Relaxed structures from a DFT study of W on C's site in C (Fd-3m)

They can include metastable forms and reference structures, such as a clean host or a free molecule. Learned potentials proposed many of the starting structures, and made any amorphous part.

A periodic cell (C127W, charge +2), relaxed in r2SCAN:
128
Lattice="7.1195 -7.1195 0 7.1195 0 7.1195 0 -7.1195 7.1195" pbc="T T T"
C 3.112 -2.22 1.329
C 1.355 -0.455 1.34
C 4.867 -3.977 1.361
C 6.532 -5.641 1.643
C 7.547 -8.452 2.219
C 3.99 -4.895 2.236
C 2.22 -3.109 2.218
C 5.729 -6.678 2.309
C 6.672 -7.571 3.137
C 8.463 -5.781 3.136
C 3.112 -3.997 3.11
C 1.333 -2.219 3.107
C 4.888 -2.221 3.109
C 3.111 -0.442 3.107
C 4.861 -5.787 3.157
C 6.675 -3.971 3.156
C 7.565 -10.228 3.995
C 5.785 -8.463 4.014
C 9.339 -8.45 3.996
C 4.009 -6.68 4.008
C 7.566 -6.677 4.016
C 2.238 -4.895 3.99
C 5.782 -4.894 4.023
C 4.004 -3.114 4.001
C 6.682 -9.346 4.897
C 4.903 -7.57 4.9
C 8.457 -7.566 4.897
C 3.16 -5.786 4.859
C 6.679 -5.788 4.903
C 10.237 -5.791 4.897
C 1.365 -3.981 4.868
C 4.899 -4.007 4.895
C 8.461 -4.012 4.9
C 6.676 -2.268 4.858
C 3.113 -2.222 4.884
C 4.867 -0.473 4.863
C 7.592 -11.969 5.737
C 2.312 -6.678 5.729
C 5.783 -10.231 5.782
C 9.358 -10.222 5.782
C 4.017 -8.463 5.784
C 7.568 -8.455 5.787
C 11.11 -8.468 5.782
C 5.791 -6.68 5.788
C 9.344 -6.678 5.787
C 4.026 -4.893 5.78
C 7.569 -4.901 5.789
C 5.782 -3.135 5.781
C 1.647 -5.652 6.541
C 6.53 -0.756 6.527
C 6.685 -11.094 6.681
C 4.901 -9.346 6.678
C 8.463 -9.341 6.673
C 3.142 -7.571 6.668
C 6.681 -7.568 6.677
C 10.23 -7.572 6.674
C 4.908 -5.788 6.675
C 8.458 -5.79 6.677
C 11.982 -5.795 6.683
C 3.16 -3.972 6.673
C 6.679 -4.016 6.675
C 10.237 -4.01 6.678
C 4.86 -2.269 6.674
C 8.463 -2.248 6.669
W 7.254 -13.498 7.266
C 2.225 -8.452 7.547
C 5.737 -11.968 7.591
C 9.431 -11.961 7.566
C 3.997 -10.227 7.565
C 7.574 -10.224 7.572
C 11.128 -10.24 7.568
C 5.789 -8.455 7.565
C 9.345 -8.457 7.567
C 12.848 -8.54 7.567
C 4.019 -6.677 7.564
C 7.568 -6.678 7.566
C 11.111 -6.685 7.573
C 5.791 -4.901 7.567
C 9.344 -4.899 7.566
C 7.566 -3.128 7.564
C 8.463 -11.115 8.457
C 6.678 -9.34 8.459
C 10.238 -9.348 8.456
C 4.902 -7.566 8.453
C 8.458 -7.567 8.455
C 12.004 -7.571 8.459
C 3.142 -5.78 8.459
C 6.681 -5.79 8.455
C 10.23 -5.786 8.459
C 4.903 -4.012 8.458
C 8.457 -4.009 8.453
C 6.671 -2.249 8.458
C 9.344 -13.779 9.339
C 12.905 -10.246 9.35
C 7.569 -8.457 9.344
C 3.999 -8.45 9.337
C 5.789 -6.678 9.343
C 9.345 -6.68 9.344
C 7.568 -4.899 9.342
C 7.572 -11.961 9.425
C 11.136 -12.016 9.351
C 5.783 -10.221 9.355
C 9.352 -10.233 9.35
C 11.122 -8.463 9.35
C 10.242 -11.129 10.238
C 12.02 -9.351 10.239
C 8.459 -9.347 10.235
C 6.678 -7.571 10.227
C 10.238 -7.568 10.235
C 4.901 -5.791 10.234
C 8.463 -5.786 10.228
C 6.682 -4.01 10.233
C 11.116 -13.796 11.114
C 9.352 -12.016 11.134
C 12.902 -12.014 11.118
C 7.571 -10.24 11.127
C 11.127 -10.239 11.126
C 5.783 -8.468 11.108
C 9.352 -8.463 11.121
C 7.574 -6.684 11.111
C 12.019 -11.129 12.017
C 10.242 -9.351 12.017
C 8.463 -7.569 12.002
C 6.685 -5.794 11.981
C 7.572 -8.537 12.848
C 12.856 -13.825 12.855
C 11.119 -12.014 12.901
C 9.352 -10.246 12.904

A periodic cell (C127W, atomic moments summing to 1.8 μB), relaxed in r2SCAN:
128
Lattice="7.1195 -7.1195 0 7.1195 0 7.1195 0 -7.1195 7.1195" pbc="T T T"
C 4.866 -3.974 1.329
C 3.144 -2.253 1.33
C 6.487 -5.592 1.525
C 1.52 -0.625 1.512
C 3.994 -4.891 2.226
C 2.228 -3.125 2.227
C 7.59 -8.503 2.272
C 5.737 -6.654 2.272
C 6.679 -7.564 3.124
C 4.866 -5.788 3.143
C 8.455 -5.788 3.123
C 3.115 -4.006 3.111
C 6.678 -3.975 3.143
C 1.334 -2.254 3.141
C 4.897 -2.223 3.111
C 3.144 -0.443 3.14
C 7.567 -10.235 4.003
C 5.784 -8.454 4.006
C 9.348 -8.459 4.013
C 4.003 -6.672 4.003
C 7.565 -6.675 4.009
C 2.228 -4.891 3.992
C 5.78 -4.892 4.014
C 4.005 -3.115 4.003
C 6.676 -9.344 4.893
C 4.897 -7.565 4.894
C 8.457 -7.566 4.897
C 3.144 -5.787 4.865
C 6.676 -5.784 4.897
C 10.235 -5.785 4.893
C 1.334 -3.976 4.864
C 4.897 -4.007 4.895
C 8.456 -4.006 4.893
C 6.678 -2.255 4.862
C 3.115 -2.224 4.894
C 4.866 -0.441 4.862
C 7.589 -11.966 5.734
C 2.271 -6.653 5.737
C 5.784 -10.231 5.782
C 9.348 -10.224 5.778
C 4.007 -8.454 5.783
C 7.564 -8.453 5.784
C 11.114 -8.458 5.779
C 5.786 -6.676 5.784
C 9.343 -6.674 5.784
C 4.014 -4.892 5.779
C 7.565 -4.896 5.784
C 5.78 -3.126 5.779
C 1.52 -5.606 6.493
C 6.488 -0.637 6.481
C 6.679 -11.113 6.673
C 4.897 -9.344 6.672
C 8.457 -9.34 6.672
C 3.127 -7.563 6.674
C 6.677 -7.564 6.673
C 10.232 -7.565 6.672
C 4.9 -5.785 6.672
C 8.455 -5.785 6.673
C 12.005 -5.787 6.675
C 3.144 -3.978 6.675
C 6.675 -4.009 6.672
C 10.235 -4.006 6.673
C 4.866 -2.256 6.676
C 8.455 -2.235 6.675
C 9.39 -11.97 7.541
C 12.857 -8.503 7.542
W 7.541 -13.795 7.561
C 5.737 -11.966 7.582
C 4.003 -10.234 7.566
C 7.564 -10.228 7.562
C 11.123 -10.235 7.559
C 2.271 -8.5 7.583
C 5.786 -8.453 7.561
C 9.343 -8.453 7.563
C 4.011 -6.675 7.562
C 7.564 -6.675 7.562
C 11.118 -6.675 7.562
C 5.786 -4.896 7.563
C 9.343 -4.896 7.562
C 7.564 -3.121 7.562
C 8.454 -11.114 8.45
C 12.005 -7.562 8.45
C 6.675 -9.34 8.453
C 10.235 -9.344 8.452
C 4.9 -7.565 8.452
C 8.455 -7.564 8.451
C 3.127 -5.787 8.451
C 6.676 -5.785 8.452
C 10.232 -5.784 8.453
C 4.897 -4.006 8.452
C 8.457 -4.009 8.453
C 6.679 -2.237 8.451
C 11.127 -12.015 9.341
C 5.78 -10.224 9.345
C 9.344 -10.231 9.342
C 12.904 -10.238 9.342
C 4.015 -8.458 9.346
C 7.565 -8.453 9.341
C 11.121 -8.454 9.342
C 5.786 -6.674 9.34
C 9.343 -6.675 9.341
C 7.564 -4.896 9.341
C 9.391 -13.817 9.388
C 7.547 -11.968 9.388
C 10.235 -11.125 10.231
C 8.455 -9.344 10.231
C 12.016 -9.344 10.231
C 6.675 -7.565 10.227
C 10.235 -7.564 10.231
C 4.897 -5.785 10.231
C 8.457 -5.784 10.228
C 6.676 -4.006 10.231
C 11.123 -13.797 11.121
C 9.344 -12.015 11.125
C 12.904 -12.015 11.118
C 7.561 -10.234 11.122
C 11.123 -10.235 11.122
C 5.78 -8.458 11.111
C 9.343 -8.454 11.119
C 7.564 -6.675 11.115
C 12.016 -11.125 12.012
C 10.235 -9.344 12.012
C 8.454 -7.562 12.001
C 6.679 -5.786 12
C 12.856 -13.815 12.853
C 11.121 -12.015 12.902
C 9.344 -10.238 12.902
C 7.547 -8.5 12.856

A periodic cell (C127W, charge -2), relaxed in r2SCAN:
128
Lattice="7.1195 -7.1195 0 7.1195 0 7.1195 0 -7.1195 7.1195" pbc="T T T"
C 4.872 -3.972 1.331
C 3.15 -2.25 1.331
C 6.501 -5.612 1.51
C 1.523 -0.629 1.531
C 3.999 -4.887 2.232
C 2.232 -3.121 2.233
C 7.596 -8.5 2.279
C 5.74 -6.646 2.27
C 6.684 -7.556 3.12
C 4.872 -5.788 3.148
C 8.455 -5.787 3.122
C 3.119 -4.003 3.116
C 6.688 -3.973 3.147
C 1.332 -2.25 3.149
C 4.903 -2.219 3.116
C 3.151 -0.433 3.149
C 7.573 -10.231 4.008
C 9.351 -8.454 4.019
C 5.787 -8.449 4.01
C 4.008 -6.664 4.007
C 7.566 -6.671 4.007
C 2.232 -4.887 3.998
C 5.785 -4.888 4.017
C 4.009 -3.111 4.009
C 6.677 -9.341 4.899
C 4.898 -7.562 4.898
C 8.459 -7.561 4.9
C 3.151 -5.788 4.868
C 6.679 -5.781 4.899
C 10.238 -5.78 4.898
C 1.331 -3.971 4.868
C 4.903 -4.003 4.9
C 8.46 -4 4.898
C 3.118 -2.219 4.901
C 6.688 -2.249 4.87
C 4.871 -0.434 4.868
C 7.595 -11.961 5.738
C 2.272 -6.642 5.738
C 5.787 -10.23 5.791
C 9.351 -10.221 5.785
C 7.566 -8.45 5.789
C 11.118 -8.454 5.785
C 4.006 -8.449 5.79
C 5.787 -6.671 5.789
C 9.346 -6.67 5.789
C 4.018 -4.887 5.785
C 7.567 -4.891 5.788
C 5.785 -3.119 5.785
C 1.523 -5.592 6.487
C 6.5 -0.609 6.506
C 6.685 -11.121 6.682
C 4.897 -9.341 6.677
C 8.458 -9.34 6.678
C 3.118 -7.555 6.683
C 6.677 -7.561 6.678
C 10.237 -7.561 6.678
C 4.899 -5.781 6.678
C 8.458 -5.78 6.678
C 12.015 -5.786 6.682
C 3.15 -3.972 6.686
C 6.679 -4.001 6.678
C 10.238 -4 6.677
C 4.872 -2.25 6.685
C 8.454 -2.222 6.684
C 9.39 -11.963 7.54
C 12.862 -8.49 7.543
W 7.601 -13.79 7.568
C 5.742 -11.972 7.593
C 4.008 -10.232 7.575
C 7.566 -10.233 7.568
C 11.127 -10.229 7.562
C 2.27 -8.498 7.597
C 5.787 -8.451 7.568
C 9.346 -8.45 7.569
C 4.003 -6.671 7.568
C 7.566 -6.671 7.568
C 11.127 -6.671 7.568
C 5.787 -4.891 7.568
C 9.346 -4.891 7.568
C 7.566 -3.108 7.568
C 8.454 -11.119 8.452
C 6.679 -9.34 8.458
C 10.238 -9.341 8.459
C 4.899 -7.561 8.458
C 8.458 -7.561 8.459
C 12.015 -7.555 8.453
C 3.119 -5.786 8.453
C 6.678 -5.78 8.458
C 10.238 -5.781 8.458
C 4.898 -4 8.459
C 8.459 -4.001 8.458
C 6.685 -2.22 8.454
C 11.126 -12.011 9.347
C 9.343 -10.23 9.346
C 12.907 -10.231 9.345
C 7.567 -8.451 9.348
C 11.124 -8.448 9.345
C 5.787 -6.67 9.347
C 9.346 -6.671 9.347
C 7.566 -4.891 9.347
C 9.392 -13.818 9.399
C 7.543 -11.971 9.388
C 5.785 -10.222 9.351
C 4.018 -8.454 9.352
C 10.236 -11.122 10.237
C 8.46 -9.341 10.239
C 12.018 -9.339 10.236
C 6.679 -7.56 10.237
C 10.238 -7.562 10.238
C 4.898 -5.779 10.238
C 8.459 -5.78 10.236
C 6.677 -4.001 10.237
C 11.127 -13.796 11.129
C 9.343 -12.011 11.129
C 12.906 -12.012 11.126
C 7.562 -10.23 11.128
C 11.125 -10.23 11.128
C 5.785 -8.453 11.119
C 9.343 -8.449 11.127
C 7.566 -6.67 11.129
C 12.018 -11.122 12.019
C 10.235 -9.339 12.019
C 8.455 -7.555 12.015
C 6.684 -5.785 12.016
C 12.86 -13.815 12.865
C 11.124 -12.013 12.911
C 9.342 -10.23 12.91
C 7.542 -8.49 12.867

A periodic cell (C127W, charge -1, atomic moments summing to 0.9 μB), relaxed in r2SCAN:
128
Lattice="7.1195 -7.1195 0 7.1195 0 7.1195 0 -7.1195 7.1195" pbc="T T T"
C 4.867 -3.969 1.325
C 3.148 -2.256 1.326
C 6.496 -5.599 1.503
C 1.521 -0.632 1.516
C 3.997 -4.89 2.222
C 2.231 -3.127 2.224
C 7.595 -8.51 2.266
C 5.745 -6.654 2.253
C 6.684 -7.562 3.109
C 4.873 -5.791 3.133
C 8.452 -5.787 3.11
C 3.117 -4.007 3.108
C 6.683 -3.972 3.135
C 1.333 -2.257 3.138
C 4.9 -2.221 3.109
C 3.147 -0.438 3.136
C 7.571 -10.234 3.999
C 5.787 -8.452 3.998
C 9.35 -8.458 4.008
C 4.007 -6.67 3.997
C 7.565 -6.674 3.997
C 2.23 -4.89 3.99
C 5.783 -4.891 4.005
C 4.007 -3.114 3.999
C 6.677 -9.341 4.888
C 4.898 -7.564 4.888
C 8.458 -7.563 4.889
C 3.146 -5.79 4.862
C 6.677 -5.784 4.889
C 10.237 -5.783 4.889
C 1.332 -3.972 4.86
C 4.9 -4.007 4.889
C 8.457 -4.005 4.888
C 6.683 -2.256 4.862
C 3.118 -2.221 4.89
C 4.873 -0.436 4.865
C 7.594 -11.957 5.732
C 2.267 -6.649 5.738
C 5.786 -10.228 5.78
C 9.35 -10.22 5.774
C 4.007 -8.453 5.78
C 7.565 -8.451 5.778
C 11.117 -8.457 5.776
C 5.786 -6.674 5.778
C 9.345 -6.673 5.778
C 4.016 -4.89 5.774
C 7.566 -4.896 5.778
C 5.782 -3.127 5.775
C 1.521 -5.595 6.481
C 6.495 -0.628 6.493
C 6.68 -11.11 6.67
C 4.897 -9.341 6.668
C 8.458 -9.337 6.667
C 3.122 -7.561 6.674
C 6.677 -7.562 6.668
C 10.235 -7.563 6.668
C 4.899 -5.784 6.668
C 8.457 -5.784 6.668
C 12.012 -5.784 6.675
C 3.147 -3.972 6.672
C 6.677 -4.009 6.668
C 10.237 -4.004 6.669
C 4.868 -2.259 6.673
C 8.456 -2.236 6.673
C 9.392 -11.959 7.531
C 12.857 -8.507 7.533
W 7.575 -13.791 7.559
C 5.737 -11.959 7.583
C 4.005 -10.232 7.564
C 7.565 -10.225 7.558
C 11.125 -10.234 7.553
C 2.273 -8.508 7.586
C 5.786 -8.451 7.558
C 9.345 -8.451 7.558
C 4.007 -6.674 7.559
C 7.566 -6.674 7.558
C 11.124 -6.673 7.558
C 5.786 -4.896 7.559
C 9.345 -4.896 7.558
C 7.566 -3.122 7.558
C 8.456 -11.111 8.444
C 6.677 -9.338 8.449
C 10.237 -9.343 8.448
C 4.9 -7.563 8.45
C 8.457 -7.563 8.449
C 12.012 -7.563 8.441
C 3.122 -5.786 8.443
C 6.677 -5.785 8.449
C 10.236 -5.784 8.449
C 4.897 -4.006 8.448
C 8.458 -4.01 8.449
C 6.68 -2.237 8.446
C 11.126 -12.014 9.337
C 5.782 -10.22 9.342
C 9.344 -10.23 9.336
C 12.905 -10.238 9.337
C 4.017 -8.457 9.343
C 7.566 -8.451 9.338
C 11.123 -8.453 9.336
C 5.787 -6.673 9.339
C 9.345 -6.674 9.338
C 7.565 -4.896 9.339
C 9.387 -13.818 9.38
C 7.543 -11.965 9.378
C 10.235 -11.124 10.226
C 8.458 -9.342 10.228
C 12.017 -9.343 10.227
C 6.678 -7.563 10.228
C 10.237 -7.564 10.228
C 4.898 -5.783 10.229
C 8.458 -5.784 10.227
C 6.677 -4.006 10.229
C 11.127 -13.796 11.12
C 9.343 -12.014 11.119
C 12.906 -12.014 11.118
C 7.561 -10.233 11.118
C 11.124 -10.233 11.118
C 5.783 -8.456 11.111
C 9.343 -8.453 11.117
C 7.566 -6.673 11.12
C 12.017 -11.123 12.009
C 10.235 -9.343 12.01
C 8.453 -7.56 12.006
C 6.684 -5.785 12.006
C 12.865 -13.812 12.863
C 11.123 -12.013 12.9
C 9.344 -10.236 12.9
C 7.543 -8.502 12.858

A periodic cell (C127W, charge +1, atomic moments summing to 0.9 μB), relaxed in r2SCAN:
128
Lattice="7.1195 -7.1195 0 7.1195 0 7.1195 0 -7.1195 7.1195" pbc="T T T"
C 4.857 -3.97 1.336
C 3.148 -2.25 1.331
C 6.474 -5.579 1.535
C 1.548 -0.581 1.465
C 7.571 -8.474 2.241
C 3.985 -4.889 2.229
C 2.227 -3.12 2.222
C 5.723 -6.652 2.276
C 6.674 -7.554 3.121
C 4.858 -5.782 3.146
C 8.459 -5.787 3.122
C 3.11 -4.003 3.115
C 6.674 -3.975 3.142
C 1.34 -2.239 3.126
C 4.897 -2.224 3.112
C 3.147 -0.443 3.136
C 7.563 -10.234 4.002
C 5.785 -8.455 4.002
C 9.346 -8.454 4.007
C 4.002 -6.674 4.005
C 7.566 -6.672 4.006
C 2.227 -4.896 3.998
C 5.779 -4.891 4.014
C 4.002 -3.115 4.003
C 6.678 -9.343 4.893
C 4.902 -7.564 4.891
C 8.456 -7.565 4.894
C 3.147 -5.788 4.869
C 6.677 -5.783 4.895
C 10.233 -5.786 4.892
C 1.34 -3.991 4.879
C 4.896 -4.006 4.893
C 8.456 -4.006 4.893
C 6.674 -2.255 4.863
C 3.11 -2.227 4.89
C 4.858 -0.448 4.859
C 2.287 -6.669 5.742
C 7.571 -11.995 5.764
C 5.785 -10.233 5.782
C 9.346 -10.23 5.783
C 4.019 -8.459 5.778
C 7.565 -8.454 5.782
C 11.104 -8.461 5.776
C 5.79 -6.676 5.782
C 9.34 -6.674 5.782
C 4.019 -4.893 5.78
C 7.566 -4.896 5.783
C 5.779 -3.127 5.779
C 1.547 -5.65 6.54
C 6.474 -0.651 6.471
C 6.673 -11.114 6.683
C 4.902 -9.345 6.672
C 8.455 -9.343 6.672
C 3.148 -7.57 6.667
C 6.679 -7.565 6.672
C 10.225 -7.567 6.67
C 4.908 -5.784 6.671
C 8.454 -5.785 6.672
C 11.992 -5.787 6.675
C 3.147 -3.981 6.675
C 6.677 -4.009 6.67
C 10.233 -4.005 6.673
C 4.857 -2.26 6.669
C 8.46 -2.236 6.674
C 12.841 -8.51 7.54
W 7.488 -13.794 7.562
C 5.722 -11.959 7.584
C 9.407 -11.972 7.557
C 4.002 -10.232 7.563
C 7.565 -10.229 7.565
C 11.122 -10.237 7.561
C 2.288 -8.498 7.568
C 5.79 -8.454 7.561
C 9.34 -8.455 7.563
C 4.024 -6.675 7.562
C 7.565 -6.675 7.562
C 11.106 -6.675 7.562
C 5.79 -4.895 7.563
C 9.34 -4.895 7.561
C 7.566 -3.12 7.56
C 11.992 -7.562 8.449
C 6.673 -2.235 8.442
C 8.46 -11.113 8.451
C 6.677 -9.341 8.454
C 10.233 -9.344 8.451
C 4.908 -7.566 8.453
C 8.454 -7.565 8.452
C 3.149 -5.78 8.457
C 6.679 -5.785 8.452
C 10.224 -5.783 8.454
C 4.902 -4.005 8.452
C 8.455 -4.007 8.453
C 11.138 -12.011 9.346
C 5.779 -10.222 9.346
C 9.346 -10.231 9.344
C 12.905 -10.236 9.342
C 4.019 -8.457 9.344
C 7.565 -8.454 9.342
C 11.117 -8.456 9.344
C 5.79 -6.674 9.342
C 9.339 -6.676 9.342
C 7.565 -4.895 9.342
C 9.407 -13.801 9.383
C 7.556 -11.969 9.386
C 10.239 -11.124 10.232
C 8.456 -9.344 10.231
C 12.017 -9.343 10.231
C 6.677 -7.567 10.229
C 10.233 -7.564 10.232
C 4.902 -5.785 10.233
C 8.455 -5.785 10.231
C 6.678 -4.006 10.232
C 11.122 -13.795 11.12
C 9.346 -12.013 11.124
C 12.905 -12.014 11.122
C 7.564 -10.234 11.122
C 11.126 -10.235 11.122
C 5.779 -8.458 11.11
C 9.346 -8.456 11.119
C 7.565 -6.677 11.118
C 12.017 -11.126 12.013
C 10.239 -9.345 12.012
C 8.459 -7.563 12.002
C 6.674 -5.796 12.004
C 12.842 -13.817 12.849
C 11.117 -12.013 12.9
C 9.346 -10.238 12.9
C 7.556 -8.5 12.858

A periodic cell (C279W, charge +2), relaxed in r2SCAN:
280
Lattice="0 -7.1195 10.6792 -7.1195 -10.6792 0 10.6792 0 -7.1195" pbc="T T T"
C 9.28 -1.428 -6.674
C 4.898 -7.546 -5.778
C 6.68 -5.779 -5.781
C 8.45 -4.014 -5.782
C 8.435 -0.451 -5.78
C 2.971 -9.201 -5.47
C 5.79 -6.666 -4.886
C 7.565 -4.896 -4.888
C 5.782 -3.118 -4.89
C 9.339 -3.127 -4.887
C 7.555 -1.344 -4.887
C 2.16 -10.235 -4.802
C 4.004 -8.389 -4.8
C 3.103 -11.127 -3.978
C 4.896 -9.332 -3.978
C 6.678 -7.562 -3.999
C 4.895 -5.775 -3.995
C 6.675 -4.005 -4
C 4.895 -2.228 -4.004
C 8.453 -2.229 -3.999
C 6.668 -0.447 -3.999
C 1.283 -9.341 -3.945
C 3.11 -7.512 -3.945
C 2.218 -12.02 -3.1
C 0.42 -10.236 -3.084
C 4.001 -10.231 -3.1
C 2.213 -8.442 -3.082
C 5.789 -8.447 -3.102
C 0.442 -6.671 -3.11
C 7.566 -6.674 -3.112
C 4.005 -6.647 -3.082
C 2.227 -4.892 -3.111
C 5.787 -4.892 -3.109
C 4.007 -3.116 -3.114
C 7.565 -3.117 -3.11
C 5.786 -1.34 -3.113
C 3.113 -12.906 -2.219
C -2.214 -11.126 -2.229
C 1.328 -11.126 -2.211
C 4.892 -11.122 -2.222
C -0.456 -9.342 -2.209
C 3.11 -9.34 -2.21
C 1.328 -7.556 -2.208
C 4.894 -7.557 -2.212
C -0.444 -5.783 -2.226
C 3.115 -5.771 -2.207
C 6.675 -5.785 -2.222
C 1.337 -4.012 -2.229
C 4.896 -4.004 -2.22
C 8.456 -4.007 -2.222
C 3.12 -2.228 -2.226
C 6.676 -2.228 -2.221
C 2.224 -13.796 -1.333
C 0.443 -12.017 -1.328
C 4.003 -12.012 -1.335
C -1.334 -10.234 -1.328
C 2.221 -10.234 -1.326
C 5.782 -10.233 -1.335
C 0.441 -8.451 -1.324
C 4.003 -8.451 -1.327
C 7.563 -8.457 -1.339
C -3.085 -8.442 -1.345
C -1.327 -6.669 -1.335
C 2.224 -6.668 -1.324
C 5.784 -6.672 -1.33
C 0.447 -4.897 -1.336
C 4.006 -4.889 -1.325
C 7.564 -4.896 -1.334
C 2.232 -3.125 -1.339
C 5.787 -3.117 -1.333
C 4.018 -1.341 -1.34
C 3.12 -14.684 -0.45
C 4.898 -12.898 -0.453
C -3.978 -11.126 -0.455
C 1.34 -2.248 -0.455
C 1.335 -12.906 -0.442
C -0.444 -11.125 -0.44
C 3.113 -11.124 -0.442
C -2.215 -9.34 -0.443
C 1.333 -9.343 -0.438
C 4.891 -9.345 -0.444
C -0.443 -7.56 -0.44
C 3.113 -7.562 -0.438
C 6.668 -7.569 -0.449
C -3.947 -7.512 -0.448
C -2.211 -5.772 -0.446
C 1.335 -5.782 -0.44
C 4.894 -5.784 -0.44
C 8.453 -5.791 -0.45
C -0.444 -4.013 -0.447
C 3.119 -4.006 -0.441
C 6.676 -4.007 -0.443
C 4.901 -2.227 -0.444
C 0.444 -13.795 0.446
C 4.009 -13.784 0.433
C -1.333 -12.014 0.447
C 2.224 -12.014 0.446
C 5.785 -12.01 0.439
C -3.101 -10.231 0.446
C 0.445 -10.234 0.449
C 4.002 -10.235 0.445
C -1.328 -8.45 0.449
C 2.223 -8.453 0.449
C 5.778 -8.458 0.443
C -4.802 -8.39 0.446
C 0.447 -6.672 0.449
C 4.003 -6.674 0.448
C 7.553 -6.68 0.435
C -3.085 -6.649 0.448
C -1.329 -4.894 0.447
C 2.226 -4.894 0.448
C 5.783 -4.894 0.446
C 9.34 -4.892 0.435
C 0.446 -3.126 0.444
C 4.005 -3.113 0.444
C 2.224 -1.331 0.425
C 1.335 -14.686 1.335
C -4.004 -12.901 1.33
C -0.445 -12.905 1.336
C 3.118 -12.9 1.333
C -5.773 -11.135 1.347
C -2.22 -11.122 1.336
C 1.335 -11.124 1.337
C 4.891 -11.125 1.332
C 6.661 -9.355 1.328
C -3.979 -9.333 1.34
C -0.442 -9.342 1.338
C 3.113 -9.345 1.336
C -2.213 -7.556 1.339
C 1.336 -7.563 1.338
C 4.891 -7.567 1.334
C 8.424 -7.6 1.304
C -0.441 -5.784 1.338
C 3.115 -5.784 1.337
C 6.668 -5.79 1.333
C 10.243 -5.794 1.296
C 1.335 -4.007 1.336
C 4.894 -4.004 1.336
C -0.455 -2.25 1.339
C 4.033 -15.526 2.175
C -1.338 -13.792 2.223
C 2.22 -13.786 2.219
C -6.695 -12.011 2.223
C -3.118 -12.008 2.22
C 0.444 -12.013 2.225
C 4.004 -12.013 2.224
C -4.898 -10.212 2.223
C -1.332 -10.233 2.226
C 2.224 -10.235 2.225
C 5.777 -10.242 2.223
C 0.447 -8.454 2.227
C 4.003 -8.457 2.224
C 7.542 -8.477 2.221
C -3.102 -8.447 2.232
C -1.329 -6.672 2.23
C 2.226 -6.674 2.226
C 5.779 -6.678 2.224
C 9.296 -6.705 2.174
C 0.446 -4.896 2.227
C 4.003 -4.893 2.224
C 7.554 -4.892 2.219
C 2.221 -3.11 2.221
C 1.298 -16.474 3.121
C -0.451 -14.683 3.116
C 3.121 -14.649 3.122
C -5.791 -12.902 3.114
C -2.229 -12.901 3.111
C 1.333 -12.9 3.118
C 4.898 -12.898 3.114
C -4.006 -11.116 3.113
C -0.445 -11.123 3.114
C 3.114 -11.124 3.114
C 6.661 -11.138 3.113
C 8.402 -9.404 3.111
C -2.219 -9.342 3.117
C 1.336 -9.345 3.114
C 4.89 -9.348 3.113
C -0.442 -7.564 3.116
C 3.115 -7.566 3.113
C 6.662 -7.574 3.112
C -2.223 -5.786 3.119
C 1.336 -5.785 3.115
C 4.892 -5.785 3.113
C -0.446 -4.01 3.119
C 3.113 -4.001 3.112
W 3.701 -17.051 3.699
C -1.339 -15.574 4.002
C 2.176 -15.528 4.032
C -3.117 -13.791 3.999
C 0.433 -13.785 4.006
C 4.011 -13.779 4.013
C -4.9 -12.007 4
C -1.339 -12.012 4
C 2.225 -12.011 4.005
C 5.782 -12.017 4.007
C 7.538 -10.264 4.006
C -3.115 -10.23 4.003
C 0.446 -10.235 4.002
C 4.004 -10.237 4.004
C -1.331 -8.454 4.005
C 2.227 -8.457 4.002
C 5.778 -8.461 4.005
C 0.448 -6.676 4.004
C 4.005 -6.676 4.001
C 7.547 -6.685 4.011
C -1.334 -4.897 4.008
C 2.225 -4.893 4.001
C 0.441 -3.115 4.005
C -0.453 -16.463 4.898
C -2.226 -14.682 4.889
C 1.305 -14.654 4.927
C -4.006 -12.9 4.887
C -0.452 -12.9 4.893
C 3.113 -12.894 4.903
C -2.228 -11.125 4.888
C 1.334 -11.125 4.892
C 4.893 -11.124 4.896
C 6.665 -9.353 4.896
C -4.005 -9.343 4.897
C -0.444 -9.347 4.89
C 3.116 -9.347 4.891
C -2.224 -7.566 4.894
C 1.338 -7.567 4.89
C 4.893 -7.567 4.892
C -0.443 -5.787 4.893
C 3.118 -5.784 4.888
C 1.336 -4.003 4.89
C -3.109 -15.573 5.774
C 0.425 -15.572 5.803
C -4.893 -13.79 5.775
C -1.34 -13.792 5.781
C 2.222 -13.773 5.805
C -3.118 -12.012 5.778
C 0.442 -12.016 5.778
C 4.006 -12.009 5.79
C -1.337 -10.24 5.774
C 2.228 -10.237 5.78
C 0.448 -8.46 5.777
C 4.007 -8.459 5.78
C -1.333 -6.678 5.78
C 2.231 -6.677 5.776
C 5.786 -6.677 5.781
C 0.448 -4.896 5.779
C -2.212 -16.462 6.66
C -3.995 -14.677 6.659
C -0.454 -14.677 6.68
C -2.227 -12.903 6.667
C 1.329 -12.895 6.682
C -4.007 -11.124 6.669
C -0.448 -11.137 6.658
C 3.116 -11.123 6.677
C -2.231 -9.354 6.661
C 1.337 -9.352 6.664
C -0.445 -7.574 6.662
C 3.123 -7.566 6.664
C 1.344 -5.784 6.661
C -3.085 -17.356 7.537
C -4.873 -15.572 7.54
C 0.446 -10.263 7.537
C -1.337 -8.476 7.541
C 0.455 -6.684 7.544
C -1.333 -15.571 7.565
C -3.111 -13.79 7.557
C -1.336 -12.02 7.556
C -3.119 -10.24 7.558
C 2.233 -8.462 7.553
C -3.946 -16.46 8.401
C -5.751 -14.655 8.422
C -2.213 -14.675 8.448
C -3.999 -12.896 8.445
C -2.231 -11.136 8.444
C -0.448 -9.402 8.4
C 1.341 -7.57 8.434
C -4.801 -17.354 9.279
C -4.875 -13.774 9.34
C -3.114 -12.016 9.341
C -1.345 -10.264 9.332
C 0.446 -8.547 9.279
C -5.469 -16.32 10.09
C -0.59 -7.88 10.089
